Relaxed structures: Ge3SSe2

In Ge3SSe2, every Ge atom was replaced by Cd, Sn or Pb. Each began in the structure of Ge3SSe2, and the atoms and the lattice relaxed within its symmetry.

Cd3SSe2 (Immm), unstable to distortion according to a learned potential, relaxed in PBE:
{"group": "Immm", "cell": {"a": 3.986, "b": 5.667, "c": 12.029}, "sites": [["Cd", "2c", 0, 0, 0.5], ["Cd", "4i", 0, 0, 0.1579], ["S", "2b", 0, 0.5, 0.5], ["Se", "4j", 0, 0.5, 0.1673]]}

Pb3SSe2 (Immm), relaxed in PBE:
{"group": "Immm", "cell": {"a": 4.343, "b": 6.156, "c": 13.045}, "sites": [["Pb", "2c", 0, 0, 0.5], ["Pb", "4i", 0, 0, 0.1603], ["S", "2b", 0, 0.5, 0.5], ["Se", "4j", 0, 0.5, 0.1685]]}

Sn3SSe2 (Immm), held on the lattice of Ge3SSe2, relaxed in PBE:
{"group": "Immm", "cell": {"a": 3.949, "b": 5.596, "c": 11.853}, "sites": [["S", "2b", 0, 0.5, 0.5], ["Se", "4j", 0, 0.5, 0.1704], ["Sn", "2c", 0, 0, 0.5], ["Sn", "4i", 0, 0, 0.1591]]}
